Computed properties of Li2RhSb (F-43m)

This crystal was derived from Li2PtSb (F-43m) by replacing Pt by Rh.

The geometry is from r2SCAN (our DFT code, 500 eV cutoff) under symmetry constraints. Values from the hybrid HSE06 (our DFT code) follow a separate relaxation.

Computing times, on virtual CPUs of a shared AMD EPYC server
Method | k-points | One run
r2SCAN (our DFT code) | 10×10×10 | 21 s on 1 CPU
r2SCAN-L (VASP) | 10×10×10 | not given
SCAN (GPAW) | 10×10×10 | not given
HSEsol (our DFT code) | 8×8×8 | 59 s on 2 CPUs
HSE06 (our DFT code) | 8×8×8 | 75 s on 2 CPUs
One run is the wall time to compute the 4-atom cell from scratch, at fixed geometry with those k-points, plus any analysis of its bands, orbitals and charges, which differs between methods.

The plasma energy is the unscreened one, from the bands' slopes on the Fermi surface, which was sampled on a fine grid of its own, and not on the k-mesh. It is not the plasmon's energy, which is shifted by transitions between bands. Among metals that have been measured, Drude fits to optical data mostly come within 10% of such values for simple and noble metals. They are up to about 40% lower for transition metals and their compounds, and lower still for strongly correlated ones. The resistivity is only the part that phonons cause in a perfect, ordered crystal, by the Boltzmann equation with harmonic phonons and no thermal expansion. ABINIT's is scaled to our DFT code's PBEsol plasma energy. In tests, half of 74 compounds measured 1.1 to 2 times r2SCAN's value, or 1.2 to 2.1 times PBEsol's, in part from their defects. A quarter measured more, carbides often several times as much, and a few about a third less than was computed. HSE06 tends to make a metal's bands too wide and its moments too large, so a GGA is often nearer to measurement.

Cubic, F-43m (No. 216), with a = 6.227 Å
Li 4a (0, 0, 0), 4c (1/4, 1/4, 1/4)
Sb 4d (1/4, 1/4, 3/4)
Rh 4b (0, 0, 1/2)

Property | r2SCAN | HSE06
Formation energy (eV/atom) | −0.599 | −0.669
Volume per atom (Å³) | 15.09 | 14.84
Resistivity from phonons at 300 K (mean over directions), in μΩ cm | 15.7 | n/a
Drude plasma energy (mean over directions), in eV | 6.38 | n/a

It has no band gap in r2SCAN, and the states at the Fermi level are mainly Rh d and Sb p. It has none in HSEsol or HSE06 either. In ABINIT, PBEsol gives a resistivity from phonons at 300 K (mean over directions) of 16.3 μΩ cm (while in our DFT code it gives 15.0 μΩ cm). Local-orbital rev-vdW-DF2 in the program CP2K disagrees on the formation energy, giving −0.353 eV/atom.

At 0 K, r2SCAN finds no imaginary vibration in a supercell of 256 atoms.